Computed properties of Ca2CdSe2F2 (P-4m2)

Ca2CdSe2F2 was built from Ba2CdSe2F2 (P-4m2) by replacing Ba by Ca.

Method
We optimised the atoms and lattice with plane-wave r2SCAN in our DFT code, keeping the symmetry. We then ran the hybrid HSE06 (VASP) on the result. For comparison we relaxed it with PBEsol (our DFT code) and the machine-learned potential PET-MAD-S 1.6.

Computing times, on virtual CPUs of a shared AMD EPYC server
Method | k-points | One run
r2SCAN (our DFT code) | 6×6×3 | 30 s on 1 CPU
PBEsol (our DFT code) | 6×6×3 | 28 s on 1 CPU
GLLB-SC (GPAW) | 6×6×3 | not given
mTASK (VASP) | 6×6×3 | not given
HSE06 (VASP) | 4×4×2 | not given
DD-r2SCANH (VASP) | 4×4×2 | not given
HSE06+BSE (VASP) | 9×9×4 | not given
PET-MAD-S 1.6 | n/a | under 1 s on 1 CPU
One run is the wall time to compute the 7-atom cell from scratch, at fixed geometry with those k-points, plus any analysis of its bands, orbitals and charges, which differs between methods. One run of DD-r2SCANH (VASP) leaves out the run for its permittivity. The time of a method with +BSE in its name includes its semilocal bands and screening, but not the run whose gap it borrows.

Structure
The crystal is tetragonal (P-4m2). Its primitive cell in extended XYZ format, in Å:
7
Lattice="3.9007 0 0 0 3.9007 0 0 0 9.182" pbc="T T T"
F 1.95 1.95 4.591
F 0 0 4.591
Se 0 1.95 7.375
Se 1.95 0 1.807
Cd 0 0 0
Ca 0 1.95 3.294
Ca 1.95 0 5.888

Ca has 4 F at 2.34 Å; Cd has 4 Se at 2.66 Å.

Stability
At 0 K, r2SCAN finds no imaginary vibration at the zone centre.

Properties
Property | Method and value
Band gap (eV) | r2SCAN gives 2.49, HSE06 gives 2.96, PBEsol gives 1.96
Formation energy (eV/atom) | r2SCAN gives −2.656, PBEsol gives −2.400, PET-MAD-S 1.6 gives −2.674
Volume per atom (Å³) | r2SCAN gives 19.96, PBEsol gives 19.47, PET-MAD-S 1.6 gives 20.05
Mean static permittivity | r2SCAN gives 12.6, PBEsol gives 13.5
Bulk modulus (GPa) | PBEsol gives 61, PET-MAD-S 1.6 gives 59
Harmonic-mean electron mass (m_e) | r2SCAN gives 0.303, PBEsol gives 0.262
Long-wavelength refractive index | r2SCAN gives 2.16, PBEsol gives 2.30

In r2SCAN the gap is nearly direct; the valence edge is mainly Se p. mTASK in the program VASP disagrees on the harmonic-mean electron mass, giving 0.409 m_e. The hybrid DD-r2SCANH in the program VASP disagrees on the band gap, giving 3.78 eV. Excitons were added by the Bethe-Salpeter equation (HSE06+BSE, in VASP), on r2SCAN bands moved rigidly to the gap of HSE06. The equation's k-mesh and limited bands can put its refractive index 5% off, or 10% near the absorption edge. HSE06's gap is often 1 to 3 eV too narrow in a wide-gap crystal, and about 1 eV in a thin film, which puts the excitons too low by as much, and an index up to 15% too high. In HSE06+BSE, the mean refractive index at 589 nm is 2.50.